Relaxed structures: HfTiSi2

In HfTiSi2, every Hf atom was replaced by V, Zr, Nb or Ta. Each began in the structure of HfTiSi2, and the atoms and the lattice relaxed within its symmetry.

NbTiSi2 (Cmmm), relaxed in PBE (Quantum ESPRESSO):
{"group": "Cmmm", "cell": {"a": 3.581, "b": 4.547, "c": 7.546}, "sites": [["Nb", "2a", 0, 0, 0], ["Si", "4l", 0, 0.5, 0.2565], ["Ti", "2d", 0, 0, 0.5]]}

VTiSi2 (Cmmm), held on the lattice of HfTiSi2, relaxed in PBE (Quantum ESPRESSO):
{"group": "Cmmm", "cell": {"a": 3.778, "b": 4.525, "c": 7.589}, "sites": [["Si", "4l", 0, 0.5, 0.2389], ["Ti", "2d", 0, 0, 0.5], ["V", "2a", 0, 0, 0]]}
